Relaxed structures: Ti3AlC2

A uniaxial stress strained Ti3AlC2 along [11-20]. Positive strain is tensile. The atoms and the rest of the lattice relaxed, so that the only stress is the imposed one.

Ti3AlC2 (P63/mmc), +1% uniaxial strain along [11-20], relaxed in PBE (VASP):
{"group": "Cmcm", "cell": {"a": 3.11, "b": 5.324, "c": 18.622}, "sites": [["Al", "4c", 0, 0.002, 0.75], ["C", "8f", 0, 0.3333, 0.5694], ["Ti", "4a", 0, 0, 0], ["Ti", "8f", 0, 0.3329, 0.1269]]}

Ti3AlC2 (P63/mmc), +2% uniaxial strain along [11-20], relaxed in PBE (VASP):
{"group": "Cmcm", "cell": {"a": 3.141, "b": 5.315, "c": 18.589}, "sites": [["Al", "4c", 0, 0.0039, 0.75], ["C", "8f", 0, 0.3332, 0.5695], ["Ti", "4a", 0, 0, 0], ["Ti", "8f", 0, 0.3324, 0.1268]]}

Ti3AlC2 (P63/mmc), +3% uniaxial strain along [11-20], relaxed in PBE (VASP):
{"group": "Cmcm", "cell": {"a": 3.172, "b": 5.306, "c": 18.556}, "sites": [["Al", "4c", 0, 0.0058, 0.75], ["C", "8f", 0, 0.3331, 0.5695], ["Ti", "4a", 0, 0, 0], ["Ti", "8f", 0, 0.3321, 0.1267]]}

Ti3AlC2 (P63/mmc), +3% uniaxial strain along [11-20], other dimensions held, relaxed in PBE (VASP):
{"group": "Cmcm", "cell": {"a": 3.172, "b": 5.334, "c": 18.657}, "sites": [["Al", "4c", 0, 0.0045, 0.75], ["C", "8f", 0, 0.3331, 0.5694], ["Ti", "4a", 0, 0, 0], ["Ti", "8f", 0, 0.3324, 0.1263]]}
